Relaxed structures: V3Ge

In V3Ge, one V atom in 24 was replaced by Si, Rh or Re. All runs used one cell of 32 atoms, in which the atoms and the lattice relaxed.

Si substituting for V in V3Ge (Pm-3n), 1 in 24, relaxed in r2SCAN:
{"group": "I-4m2", "cell": {"a": 9.474, "c": 9.464}, "sites": [["Ge", "8i", 0, 0.2509, 0.6248], ["Ge", "8i", 0, 0.2578, 0.13], ["Si", "2a", 0, 0, 0], ["V", "2b", 0, 0, 0.5], ["V", "2c", 0, 0.5, 0.25], ["V", "2d", 0, 0.5, 0.75], ["V", "4e", 0, 0, 0.254], ["V", "4f", 0, 0.5, 0.5013], ["V", "16j", 0.1247, 0.2492, 0.8745], ["V", "16j", 0.1259, 0.2499, 0.3751]]}

Si substituting for V in V3Ge (Pm-3n), 1 in 24, relaxed in PBEsol:
{"group": "I-4m2", "cell": {"a": 9.412, "c": 9.409}, "sites": [["Ge", "8i", 0, 0.2511, 0.6247], ["Ge", "8i", 0, 0.2576, 0.1301], ["Si", "2a", 0, 0, 0], ["V", "2b", 0, 0, 0.5], ["V", "2c", 0, 0.5, 0.25], ["V", "2d", 0, 0.5, 0.75], ["V", "4e", 0, 0, 0.2552], ["V", "4f", 0, 0.5, 0.5013], ["V", "16j", 0.1244, 0.2489, 0.8745], ["V", "16j", 0.1261, 0.25, 0.3751]]}

Si substituting for V in V3Ge (Pm-3n), 1 in 24, relaxed in r2SCAN+SOC:
{"group": "I-4m2", "cell": {"a": 9.473, "c": 9.464}, "sites": [["Ge", "8i", 0, 0.2508, 0.6247], ["Ge", "8i", 0, 0.2579, 0.13], ["Si", "2a", 0, 0, 0], ["V", "2b", 0, 0, 0.5], ["V", "2c", 0, 0.5, 0.25], ["V", "2d", 0, 0.5, 0.75], ["V", "4e", 0, 0, 0.254], ["V", "4f", 0, 0.5, 0.5014], ["V", "16j", 0.1247, 0.2493, 0.8742], ["V", "16j", 0.1261, 0.2499, 0.3752]]}

Si substituting for V in V3Ge (Pm-3n), 1 in 24, relaxed in HSE06:
{"group": "I-4m2", "cell": {"a": 9.441, "c": 9.417}, "sites": [["Ge", "8i", 0, 0.251, 0.6248], ["Ge", "8i", 0, 0.2584, 0.1302], ["Si", "2a", 0, 0, 0], ["V", "2b", 0, 0, 0.5], ["V", "2c", 0, 0.5, 0.25], ["V", "2d", 0, 0.5, 0.75], ["V", "4e", 0, 0, 0.2539], ["V", "4f", 0, 0.5, 0.5008], ["V", "16j", 0.1249, 0.2499, 0.8739], ["V", "16j", 0.1259, 0.2496, 0.3751]]}

Rh substituting for V in V3Ge (Pm-3n), 1 in 24, relaxed in r2SCAN:
{"group": "I-4m2", "cell": {"a": 9.452, "c": 9.489}, "sites": [["Ge", "8i", 0, 0.2506, 0.3748], ["Ge", "8i", 0, 0.2522, 0.8722], ["Rh", "2a", 0, 0, 0], ["V", "2b", 0, 0, 0.5], ["V", "2c", 0, 0.5, 0.25], ["V", "2d", 0, 0.5, 0.75], ["V", "4e", 0, 0, 0.2565], ["V", "4f", 0, 0.5, 0.5008], ["V", "16j", 0.125, 0.2505, 0.1255], ["V", "16j", 0.1268, 0.2499, 0.6252]]}

Rh substituting for V in V3Ge (Pm-3n), 1 in 24, relaxed in PBEsol:
{"group": "I-4m2", "cell": {"a": 9.393, "c": 9.427}, "sites": [["Ge", "8i", 0, 0.2511, 0.375], ["Ge", "8i", 0, 0.2518, 0.872], ["Rh", "2a", 0, 0, 0], ["V", "2b", 0, 0, 0.5], ["V", "2c", 0, 0.5, 0.25], ["V", "2d", 0, 0.5, 0.75], ["V", "4e", 0, 0, 0.258], ["V", "4f", 0, 0.5, 0.5017], ["V", "16j", 0.1247, 0.2504, 0.1254], ["V", "16j", 0.1274, 0.25, 0.625]]}

Rh substituting for V in V3Ge (Pm-3n), 1 in 24, relaxed in r2SCAN+SOC:
{"group": "I-4m2", "cell": {"a": 9.451, "c": 9.49}, "sites": [["Ge", "8i", 0, 0.2505, 0.3748], ["Ge", "8i", 0, 0.252, 0.8721], ["Rh", "2a", 0, 0, 0], ["V", "2b", 0, 0, 0.5], ["V", "2c", 0, 0.5, 0.25], ["V", "2d", 0, 0.5, 0.75], ["V", "4e", 0, 0, 0.2565], ["V", "4f", 0, 0.5, 0.5009], ["V", "16j", 0.1248, 0.2506, 0.1255], ["V", "16j", 0.1268, 0.2498, 0.6251]]}

Rh substituting for V in V3Ge (Pm-3n), 1 in 24, relaxed in HSE06:
{"group": "I-4m2", "cell": {"a": 9.414, "c": 9.457}, "sites": [["Ge", "8i", 0, 0.25, 0.3746], ["Ge", "8i", 0, 0.2521, 0.8725], ["Rh", "2a", 0, 0, 0], ["V", "2b", 0, 0, 0.5], ["V", "2c", 0, 0.5, 0.25], ["V", "2d", 0, 0.5, 0.75], ["V", "4e", 0, 0, 0.2556], ["V", "4f", 0, 0.5, 0.0001], ["V", "16j", 0.1252, 0.2507, 0.1258], ["V", "16j", 0.1259, 0.2495, 0.6254]]}

Rh substituting for V in V3Ge (Pm-3n), 1 in 24, relaxed in HISS:
{"group": "I-4m2", "cell": {"a": 9.38, "c": 9.407}, "sites": [["Ge", "8i", 0, 0.2495, 0.3745], ["Ge", "8i", 0, 0.2521, 0.8728], ["Rh", "2a", 0, 0, 0], ["V", "2b", 0, 0, 0.5], ["V", "2c", 0, 0.5, 0.25], ["V", "2d", 0, 0.5, 0.75], ["V", "4e", 0, 0, 0.2549], ["V", "4f", 0, 0.5, 0.0015], ["V", "16j", 0.1256, 0.251, 0.1257], ["V", "16j", 0.1258, 0.2492, 0.6258]]}

Re substituting for V in V3Ge (Pm-3n), 1 in 24, relaxed in r2SCAN:
{"group": "I-4m2", "cell": {"a": 9.45, "c": 9.531}, "sites": [["Ge", "8i", 0, 0.2502, 0.3748], ["Ge", "8i", 0, 0.2521, 0.8723], ["Re", "2a", 0, 0, 0], ["V", "2b", 0, 0, 0.5], ["V", "2c", 0, 0.5, 0.25], ["V", "2d", 0, 0.5, 0.75], ["V", "4e", 0, 0, 0.253], ["V", "4f", 0, 0.5, 0.0001], ["V", "16j", 0.1235, 0.2496, 0.1241], ["V", "16j", 0.1254, 0.2498, 0.6244]]}

Re substituting for V in V3Ge (Pm-3n), 1 in 24, relaxed in PBEsol:
{"group": "I-4m2", "cell": {"a": 9.38, "c": 9.487}, "sites": [["Ge", "8i", 0, 0.2504, 0.3747], ["Ge", "8i", 0, 0.2523, 0.8722], ["Re", "2a", 0, 0, 0], ["V", "2b", 0, 0, 0.5], ["V", "2c", 0, 0.5, 0.25], ["V", "2d", 0, 0.5, 0.75], ["V", "4e", 0, 0, 0.2536], ["V", "4f", 0, 0.5, 0], ["V", "16j", 0.1229, 0.2495, 0.1239], ["V", "16j", 0.1248, 0.2498, 0.6244]]}

Re substituting for V in V3Ge (Pm-3n), 1 in 24, relaxed in r2SCAN+SOC:
{"group": "I-4m2", "cell": {"a": 9.443, "c": 9.539}, "sites": [["Ge", "8i", 0, 0.2502, 0.3747], ["Ge", "8i", 0, 0.2522, 0.8723], ["Re", "2a", 0, 0, 0], ["V", "2b", 0, 0, 0.5], ["V", "2c", 0, 0.5, 0.25], ["V", "2d", 0, 0.5, 0.75], ["V", "4e", 0, 0, 0.2531], ["V", "4f", 0, 0.5, 0.0002], ["V", "16j", 0.1232, 0.2495, 0.124], ["V", "16j", 0.1251, 0.2498, 0.6244]]}

Re substituting for V in V3Ge (Pm-3n), 1 in 24, relaxed in HSE06:
{"group": "I-4m2", "cell": {"a": 9.423, "c": 9.477}, "sites": [["Ge", "8i", 0, 0.2499, 0.3746], ["Ge", "8i", 0, 0.2522, 0.8726], ["Re", "2a", 0, 0, 0], ["V", "2b", 0, 0, 0.5], ["V", "2c", 0, 0.5, 0.25], ["V", "2d", 0, 0.5, 0.75], ["V", "4e", 0, 0, 0.2529], ["V", "4f", 0, 0.5, 0.001], ["V", "16j", 0.1244, 0.2496, 0.1244], ["V", "16j", 0.1256, 0.2498, 0.6243]]}

Re substituting for V in V3Ge (Pm-3n), 1 in 24, relaxed in HISS:
{"group": "I-4m2", "cell": {"a": 9.386, "c": 9.438}, "sites": [["Ge", "8i", 0, 0.25, 0.3749], ["Ge", "8i", 0, 0.252, 0.8727], ["Re", "2a", 0, 0, 0], ["V", "2b", 0, 0, 0.5], ["V", "2c", 0, 0.5, 0.25], ["V", "2d", 0, 0.5, 0.75], ["V", "4e", 0, 0, 0.2532], ["V", "4f", 0, 0.5, 0.0009], ["V", "16j", 0.1242, 0.2497, 0.1245], ["V", "16j", 0.1255, 0.2497, 0.6243]]}
